Nb2RuWO8 (P-1)

This crystal was built from NbIrO4 (P21/c; itself made from IrO2 by substitution) by replacing Ir by W, then replacing 50% of the W by Ru in an ordered pattern.

PBE: plane-wave DFT (VASP), gave the structure
MACE-MPA-0: machine-learned potential, relaxed for itself
rSCAN: meta-GGA DFT (VASP), at the PBE geometry

Computing times, on virtual CPUs of a shared server
Method | k-points | One run
PBE (VASP) | 6×6×6 | 2.4 min on 4 CPUs
rSCAN (VASP) | 6×6×6 | 4.2 min on 6 CPUs
HSE06 (VASP) | 3×3×3 | 5.4 min on 12 CPUs
MACE-MPA-0 | n/a | under 1 s on 1 CPU
One run is the wall time to compute the 12-atom cell from scratch, at fixed geometry with those k-points, plus any analysis of its bands, orbitals and charges, which differs between methods.

A machine-learned potential finds that this structure, once disturbed, distorts and gains at least 36 meV per atom. The density of states is a broadened average over interpolated bands, and can be 20% or more from the value at the Fermi level itself.

The crystal is triclinic (P-1). Its primitive cell in extended XYZ format, in Å:
12
Lattice="0.0522 -0.0736 5.0054 5.0181 -0.0464 0.0518 -0.0454 5.0402 0.0296" pbc="T T T"
O 4.24 1.729 0.849
O 1.784 0.704 4.294
O 0.726 4.186 1.738
O 3.347 3.223 3.293
O 0.785 3.192 4.238
O 3.241 4.216 0.793
O 4.299 0.735 3.349
O 1.678 1.698 1.794
Nb 2.486 2.497 0.041
Nb 0 0 0
Ru 2.535 -0.06 2.529
W 0.003 2.483 2.518

Formation energy (eV/atom): PBE gives −1.876
Volume per atom (Å³): PBE gives 10.55, MACE-MPA-0 gives 10.97
Bulk modulus (GPa): MACE-MPA-0 gives 232
Density of states within 0.4 eV of E_F (states/eV per atom): PBE gives 0.71, rSCAN gives 0.63

It has no band gap in PBE, and the states at the Fermi level are mainly Nb d, W d and Ru d.

At 0 K, MACE-MPA-0 finds it unstable, with imaginary vibration at the zone centre (down to 121i cm⁻¹).